Crystal record: WHf3Se8 (P-6m2)

This crystal was built from WMo3S8 (P3m1) by replacing Mo by Hf, then replacing S by Se.

r2SCAN+rVV10: meta-GGA DFT (our DFT code), gave the structure
rVV10: plane-wave DFT (our DFT code), relaxed for itself
LDA: plane-wave DFT (Quantum ESPRESSO), at the r2SCAN+rVV10 geometry

Computing times, on virtual CPUs of a shared AMD EPYC server
Method | k-points | One run
r2SCAN+rVV10 (our DFT code) | 10×10×1 | 80 s on 1 CPU
rVV10 (our DFT code) | 10×10×1 | 39 s on 1 CPU
LDA (Quantum ESPRESSO) | 10×10×1 | not given
rSCAN (VASP) | 10×10×1 | not given
r2SCAN-L (VASP) | 10×10×1 | not given
One run is the wall time to compute the 12-atom cell from scratch, at fixed geometry with those k-points, plus any analysis of its bands, orbitals and charges, which differs between methods.

The density of states is a broadened average over interpolated bands, and can be 20% or more from the value at the Fermi level itself.

The crystal is hexagonal (P-6m2). Its primitive cell in extended XYZ format, in Å:
12
Lattice="3.0888 0 -1.7833 -3.0888 0 -1.7833 0 26.1536 0" pbc="T T T"
Se 0 4.713 0
Se 0 8.087 0
Se 0 17.945 0
Se 0 21.319 0
Se -1.03 1.519 -1.783
Se -1.03 11.329 -1.783
Se -1.03 14.703 -1.783
Se -1.03 24.513 -1.783
Hf 0 13.016 0
Hf -1.03 6.404 -1.783
Hf -1.03 19.628 -1.783
W 0 26.093 0

At 0 K, r2SCAN+rVV10 finds no imaginary vibration at the zone centre.

Property | r2SCAN+rVV10 | rVV10 | LDA
Formation energy (eV/atom) | −1.106 | −0.891 | n/a
Volume per atom (Å³) | 24.01 | 24.62 | n/a
Bulk modulus (GPa) | n/a | 40 | n/a
Density of states within 0.4 eV of E_F (states/eV per atom) | 0.21 | 0.26 | 0.25
Shear modulus (GPa) | n/a | 18 | n/a
Highest phonon at Γ (cm⁻¹) | 269 | 244 | n/a

It has no band gap in r2SCAN+rVV10, and the states at the Fermi level are mainly Hf d and Se p.